Relaxed structures: AlAs

The outermost plane of Al on both faces of a (001) film of AlAs was replaced by Ga, In or Sb. The film has 6 atoms in its cell. They relaxed, at the in-plane lattice that an earlier step gave it.

A (001) film of AlAs, about 8 Å thick, relaxed in PBE (GPAW):
6
Lattice="3.7503 0 0 0 3.7503 0 0 0 18.3122" pbc="T T F"
As 1.875 1.875 6.403
Al 0 0 6.619
As 0 0 9.156
Al 1.875 1.875 9.156
Al 0 0 11.693
As 1.875 1.875 11.909

A (001) film of AlAs, about 8 Å thick, with Ga for the outermost Al, relaxed in PBE (GPAW):
6
Lattice="3.7503 0 0 0 3.7503 0 0 0 18.4962" pbc="T T F"
As 1.875 1.875 6.532
Ga 0 0 6.624
As 0 0 9.248
Al 1.875 1.875 9.248
Ga 0 0 11.873
As 1.875 1.875 11.964

A (001) film of AlAs, about 8 Å thick, with In for the outermost Al, relaxed in PBE (GPAW):
6
Lattice="3.7503 0 0 0 3.7503 0 0 0 18.4962" pbc="T T F"
In 0 0 6.449
As 1.875 1.875 6.459
As 0 0 9.248
Al 1.875 1.875 9.248
In 0 0 12.047
As 1.875 1.875 12.037

A (001) film of AlAs, about 8 Å thick, with Sb for the outermost Al, relaxed in PBE (GPAW):
6
Lattice="3.7503 0 0 0 3.7503 0 0 0 18.4962" pbc="T T F"
Sb 0 0 5.95
As 1.875 1.875 6.766
As 0 0 9.248
Al 1.875 1.875 9.248
As 1.875 1.875 11.73
Sb 0 0 12.546
